Relaxed structures: Ta2O5

A uniaxial stress strained Ta2O5 along [010]. Positive strain is tensile. The atoms and the rest of the lattice relaxed, so that the only stress is the imposed one.

Ta2O5 (Pmm2), -1.5% uniaxial strain along [010], relaxed in PBEsol (VASP):
{"group": "Pmm2", "cell": {"a": 3.834, "b": 7.2, "c": 6.228}, "sites": [["O", "1a", 0, 0, 0.1173], ["O", "1b", 0, 0.5, 0.8633], ["O", "1c", 0.5, 0, 0.4294], ["O", "1d", 0.5, 0.5, 0.5643], ["O", "2g", 0, 0.1759, 0.7021], ["O", "2g", 0, 0.2979, 0.3294], ["O", "2h", 0.5, 0.2736, 0.0237], ["Ta", "1a", 0, 0, 0.4597], ["Ta", "1b", 0, 0.5, 0.5327], ["Ta", "2g", 0, 0.2521, 0.9986]]}

Ta2O5 (Pmm2), +1.5% uniaxial strain along [010], relaxed in PBEsol (VASP):
{"group": "Pmm2", "cell": {"a": 3.836, "b": 7.419, "c": 6.15}, "sites": [["O", "1a", 0, 0, 0.1163], ["O", "1b", 0, 0.5, 0.8667], ["O", "1c", 0.5, 0, 0.431], ["O", "1d", 0.5, 0.5, 0.5614], ["O", "2g", 0, 0.1729, 0.7024], ["O", "2g", 0, 0.3007, 0.3297], ["O", "2h", 0.5, 0.2714, 0.0212], ["Ta", "1a", 0, 0, 0.4629], ["Ta", "1b", 0, 0.5, 0.5297], ["Ta", "2g", 0, 0.2516, 0.9997]]}

Ta2O5 (Pmm2), +3% uniaxial strain along [010], relaxed in PBEsol (VASP):
{"group": "Pmm2", "cell": {"a": 3.838, "b": 7.529, "c": 6.113}, "sites": [["O", "1a", 0, 0, 0.141], ["O", "1b", 0, 0.5, 0.8936], ["O", "1c", 0.5, 0, 0.4494], ["O", "1d", 0.5, 0.5, 0.578], ["O", "2g", 0, 0.1961, 0.6821], ["O", "2g", 0, 0.3275, 0.309], ["O", "2h", 0.5, 0.2314, 0.9919], ["Ta", "1a", 0, 0, 0.4813], ["Ta", "1b", 0, 0.5, 0.5451], ["Ta", "2g", 0, 0.2488, 0.0098]]}

Ta2O5 (Pmm2), +3% uniaxial strain along [010], other dimensions held, relaxed in PBEsol (VASP):
{"group": "Pmm2", "cell": {"a": 3.834, "b": 7.529, "c": 6.188}, "sites": [["O", "1a", 0, 0, 0.1176], ["O", "1b", 0, 0.5, 0.8678], ["O", "1c", 0.5, 0, 0.4328], ["O", "1d", 0.5, 0.5, 0.5616], ["O", "2g", 0, 0.1716, 0.7029], ["O", "2g", 0, 0.3041, 0.3279], ["O", "2h", 0.5, 0.269, 0.0199], ["Ta", "1a", 0, 0, 0.467], ["Ta", "1b", 0, 0.5, 0.5268], ["Ta", "2g", 0, 0.251, 0.9996]]}
